Relaxed structures: Bi6Te5Se

A uniaxial stress strained Bi6Te5Se along [1-100]. Positive strain is tensile. The atoms and the rest of the lattice relaxed, so that the only stress is the imposed one.

Bi6Te5Se (P3m1), -2% uniaxial strain along [1-100], relaxed in PBE+D3(BJ) (VASP):
{"group": "Cm", "cell": {"a": 7.453, "b": 4.411, "c": 23.843, "beta": 90.75}, "sites": [["Bi", "2a", 0, 0, 0.54], ["Bi", "2a", 0.0002, 0, 0.2915], ["Bi", "2a", 0.1667, 0.5, 0.1213], ["Bi", "2a", 0.1672, 0.5, 0.8671], ["Bi", "2a", 0.3327, 0, 0.7169], ["Bi", "2a", 0.3334, 0, 0.4681], ["Se", "2a", 0.4999, 0.5, 0.7913], ["Te", "2a", 0.166, 0.5, 0.6431], ["Te", "2a", 0.1669, 0.5, 0.3655], ["Te", "2a", 0.3334, 0, 0.207], ["Te", "2a", 0.3339, 0, 0.9401], ["Te", "2a", 0.4999, 0.5, 0.0481]]}

Bi6Te5Se (P3m1), -1% uniaxial strain along [1-100], relaxed in PBE+D3(BJ) (VASP):
{"group": "Cm", "cell": {"a": 7.529, "b": 4.4, "c": 23.736, "beta": 90.37}, "sites": [["Bi", "2a", 0.0001, 0, 0.2916], ["Bi", "2a", 0.1667, 0.5, 0.1212], ["Bi", "2a", 0.167, 0.5, 0.867], ["Bi", "2a", 0.333, 0, 0.7169], ["Bi", "2a", 0.3332, 0, 0.4681], ["Bi", "2a", 0.4999, 0.5, 0.54], ["Se", "2a", 0.5, 0.5, 0.7913], ["Te", "2a", 0.1663, 0.5, 0.6431], ["Te", "2a", 0.1668, 0.5, 0.3656], ["Te", "2a", 0.3334, 0, 0.207], ["Te", "2a", 0.3337, 0, 0.94], ["Te", "2a", 0.5, 0.5, 0.0481]]}

Bi6Te5Se (P3m1), +1% uniaxial strain along [1-100], relaxed in PBE+D3(BJ) (VASP):
{"group": "Cm", "cell": {"a": 7.681, "b": 4.377, "c": 23.539, "beta": 90.38}, "sites": [["Bi", "2a", 0, 0, 0.5401], ["Bi", "2a", 0.0001, 0, 0.2916], ["Bi", "2a", 0.1663, 0.5, 0.717], ["Bi", "2a", 0.1667, 0.5, 0.4682], ["Bi", "2a", 0.3333, 0, 0.121], ["Bi", "2a", 0.3336, 0, 0.8671], ["Se", "2a", 0.5, 0.5, 0.7913], ["Te", "2a", 0.1667, 0.5, 0.207], ["Te", "2a", 0.1669, 0.5, 0.94], ["Te", "2a", 0.333, 0, 0.6432], ["Te", "2a", 0.3334, 0, 0.3655], ["Te", "2a", 0.4999, 0.5, 0.048]]}

Bi6Te5Se (P3m1), +2% uniaxial strain along [1-100], relaxed in PBE+D3(BJ) (VASP):
{"group": "Cm", "cell": {"a": 7.757, "b": 4.367, "c": 23.438, "beta": 90.75}, "sites": [["Bi", "2a", 0, 0, 0.2916], ["Bi", "2a", 0.166, 0.5, 0.717], ["Bi", "2a", 0.1666, 0.5, 0.4683], ["Bi", "2a", 0.3335, 0, 0.1209], ["Bi", "2a", 0.3339, 0, 0.8671], ["Bi", "2a", 0.4999, 0.5, 0.5401], ["Se", "2a", 0.4999, 0.5, 0.7913], ["Te", "2a", 0.1668, 0.5, 0.2069], ["Te", "2a", 0.1672, 0.5, 0.9399], ["Te", "2a", 0.3326, 0, 0.6433], ["Te", "2a", 0.3335, 0, 0.3655], ["Te", "2a", 0.5, 0.5, 0.048]]}

Bi6Te5Se (P3m1), +2% uniaxial strain along [1-100], other dimensions held, relaxed in PBE+D3(BJ) (VASP):
{"group": "Cm", "cell": {"a": 7.757, "b": 4.391, "c": 23.644, "beta": 90.0}, "sites": [["Bi", "2a", 0.1668, 0.5, 0.7171], ["Bi", "2a", 0.1677, 0.5, 0.4686], ["Bi", "2a", 0.3327, 0, 0.8667], ["Bi", "2a", 0.3346, 0, 0.1215], ["Bi", "2a", 0.4989, 0.5, 0.5397], ["Bi", "2a", 0.4994, 0.5, 0.2915], ["Se", "2a", 0.4997, 0.5, 0.7911], ["Te", "2a", 0.0029, 0, 0.0492], ["Te", "2a", 0.1643, 0.5, 0.9389], ["Te", "2a", 0.1669, 0.5, 0.2072], ["Te", "2a", 0.3308, 0, 0.3647], ["Te", "2a", 0.3353, 0, 0.644]]}
